Relaxed structures: Sn3N4

In Sn3N4, one N atom in 16 (site 2 of 2) was replaced by C, O or Se. All runs used one cell of 28 atoms, in which the atoms and the lattice relaxed.

Se substituting for N (site 2 of 2) in Sn3N4 (P63/m), 1 in 16, relaxed in PBEsol (VASP):
{"group": "P-6", "cell": {"a": 9.013, "c": 6.928}, "sites": [["N", "1b", 0, 0, 0.5], ["N", "2i", "2/3", "1/3", 0.2448], ["N", "3j", 0.0282, 0.6321, 0], ["N", "3k", 0.3369, 0.3193, 0.5], ["N", "6l", 0.0279, 0.3553, 0.2606], ["Se", "1a", 0, 0, 0], ["Sn", "3j", 0.1144, 0.3276, 0], ["Sn", "3k", 0.0775, 0.2529, 0.5], ["Sn", "6l", 0.4882, 0.4093, 0.2575]]}
